Relaxed structures: Sr2ZrSnO6

One point defect at a time was put into Sr2ZrSnO6: Sr vacancy; Zr-on-Sr antisite. The perfect cell has 30 atoms. Its lattice was held, and the atoms relaxed.

A neutral Sr vacancy in Sr2ZrSnO6 (C2/m), 30-atom cell, spin-polarized, relaxed in r2SCAN:
29
Lattice="-3.381 0 4.7116 6.6091 0 4.7215 -1.6141 8.6598 -4.7166" pbc="T T T"
Sr -1.659 5.776 -1.181
O 0.863 7.098 -1.054
Zr -0.023 2.826 -0.041
O -1.067 4.369 0.976
O -1.138 7.203 0.985
Sr 1.672 5.733 1.13
O -1.004 1.546 1.233
O 3.991 7.113 1.238
O 1.462 2.991 1.46
O -3.533 5.669 1.455
Sn 3.325 2.879 2.349
Sn -1.67 5.781 2.344
Sn -1.707 0 2.384
O 0.182 0 3.232
O 5.165 2.985 3.209
O 0.17 5.675 3.204
Sr -0.045 2.884 3.535
O 2.477 1.562 3.663
O -2.279 4.293 3.653
O 2.716 4.367 3.658
O -2.232 1.425 3.758
O 2.763 7.235 3.763
Zr 1.591 5.834 4.676
Zr 1.638 0 4.789
O 0.476 1.457 5.702
O 0.547 4.291 5.692
Sr 3.286 2.926 5.846
Sr -1.681 0 5.907
O 3.161 0 6.102

A neutral Sr vacancy in Sr2ZrSnO6 (C2/m), 30-atom cell, spin-polarized, relaxed in PBEsol:
29
Lattice="-3.371 0 4.6968 6.5861 0 4.7041 -1.6076 8.6328 -4.7005" pbc="T T T"
Sr -1.65 5.785 -1.181
O 0.866 7.059 -1.016
Zr -0.023 2.822 -0.038
O -1.063 4.371 0.944
O -1.159 7.197 0.975
Sr 1.67 5.693 1.119
O -1.034 1.573 1.229
O 3.944 7.06 1.233
O 1.44 2.995 1.468
O -3.539 5.637 1.465
Sn 3.314 2.866 2.342
Sn -1.664 5.767 2.339
Sn -1.702 0 2.373
O 0.199 0 3.198
O 5.171 2.98 3.175
O 0.193 5.652 3.171
Sr -0.042 2.848 3.52
O -2.246 4.259 3.64
O 2.732 4.374 3.644
O 2.474 1.573 3.684
O -2.219 1.412 3.775
O 2.759 7.22 3.779
Zr 1.585 5.811 4.663
Zr 1.639 0 4.763
O 0.545 4.262 5.644
O 0.448 1.435 5.676
Sr 3.278 2.94 5.819
Sr -1.671 0 5.881
O 3.127 0 6.098

A neutral Zr-on-Sr antisite in Sr2ZrSnO6 (C2/m), 30-atom cell, relaxed in r2SCAN:
30
Lattice="-3.381 0 4.7116 6.6091 0 4.7215 -1.6141 8.6598 -4.7166" pbc="T T T"
Sr -1.645 5.596 -1.174
O 1.049 4.569 -0.888
O 1.397 7.357 -0.879
Zr 0.083 2.955 -0.032
O -0.942 1.315 0.503
O 4.053 7.345 0.508
O -1.163 7.055 0.795
O -1.171 4.191 1.136
O 3.824 4.469 1.141
Sr 1.762 5.859 1.203
O 1.433 2.767 1.581
O -3.562 5.892 1.576
Sn -1.646 5.808 2.35
Sn 3.349 2.852 2.354
O 5.243 3.06 3.123
O 0.248 5.6 3.118
O 0.238 0 3.154
Sr -0.031 3.064 3.543
O -2.063 1.695 3.611
O 2.932 6.964 3.616
O 3.011 1.303 3.838
O 2.663 4.091 3.828
Zr 4.718 0 3.939
Zr 1.697 5.704 4.685
Zr 1.453 0 4.777
O 0.451 1.604 5.511
Sr -1.876 0 5.746
Sr 3.376 2.8 5.919
O 2.064 0 6.871
Sn 4.794 0 7.094

A neutral Zr-on-Sr antisite in Sr2ZrSnO6 (C2/m), 30-atom cell, relaxed in PBEsol:
30
Lattice="-3.371 0 4.6968 6.5861 0 4.7041 -1.6076 8.6328 -4.7005" pbc="T T T"
Sr -1.643 5.558 -1.152
O 1.409 7.348 -0.873
O 1.028 4.576 -0.846
Zr 0.079 2.945 -0.02
O -0.984 1.309 0.468
O 3.995 7.324 0.472
O -1.165 7.042 0.788
O -1.201 4.158 1.141
O 3.778 4.475 1.144
Sr 1.76 5.884 1.201
O 1.398 2.725 1.598
O -3.58 5.907 1.594
Sn 3.326 2.847 2.35
Sn -1.652 5.786 2.346
O 0.278 0 3.124
O 5.235 3.061 3.098
O 0.257 5.572 3.094
Sr -0.035 3.075 3.548
O -2.044 1.722 3.619
O 2.935 6.911 3.622
O 3.017 1.285 3.827
Zr 4.72 0 3.865
O 2.636 4.057 3.855
Zr 1.462 0 4.743
Zr 1.687 5.688 4.68
O 0.443 1.591 5.488
Sr -1.852 0 5.719
Sr 3.367 2.749 5.902
O 2.135 0 6.792
Sn 4.811 0 7.076
